Relaxed structures: NaInGeS4

Hydrostatic pressure was applied to NaInGeS4. The atoms and the lattice relaxed at each pressure.

NaInGeS4 (P63), unstable to distortion according to a learned potential, relaxed in PBE (GPAW):
{"group": "P6_3", "cell": {"a": 6.429, "c": 11.932}, "sites": [["Ge", "2b", "1/3", "2/3", 0.4236], ["In", "2b", "1/3", "2/3", 0.0262], ["Na", "2a", 0, 0, 0.2946], ["S", "2b", "1/3", "2/3", 0.2391], ["S", "6c", 0.0326, 0.3123, 0.4857]]}

NaInGeS4 (P63), at 2 GPa, relaxed in PBE (GPAW):
{"group": "P6_3", "cell": {"a": 6.298, "c": 11.446}, "sites": [["Ge", "2b", "1/3", "2/3", 0.4313], ["In", "2b", "1/3", "2/3", 0.0228], ["Na", "2a", 0, 0, 0.2728], ["S", "2b", "1/3", "2/3", 0.2409], ["S", "6c", 0.0333, 0.3009, 0.4909]]}

NaInGeS4 (P63), at 4 GPa, relaxed in PBE (GPAW):
{"group": "P6_3", "cell": {"a": 6.222, "c": 11.025}, "sites": [["Ge", "2b", "1/3", "2/3", 0.4373], ["In", "2b", "1/3", "2/3", 0.0173], ["Na", "2a", 0, 0, 0.2577], ["S", "2b", "1/3", "2/3", 0.2416], ["S", "6c", 0.034, 0.2945, 0.4956]]}

NaInGeS4 (P63), at 8 GPa, relaxed in PBE (GPAW):
{"group": "P6_3", "cell": {"a": 6.122, "c": 10.344}, "sites": [["Ge", "2b", "1/3", "2/3", 0.4437], ["In", "2b", "1/3", "2/3", 0.0004], ["Na", "2a", 0, 0, 0.2546], ["S", "2b", "1/3", "2/3", 0.2383], ["S", "6c", 0.0349, 0.2875, 0.5012]]}
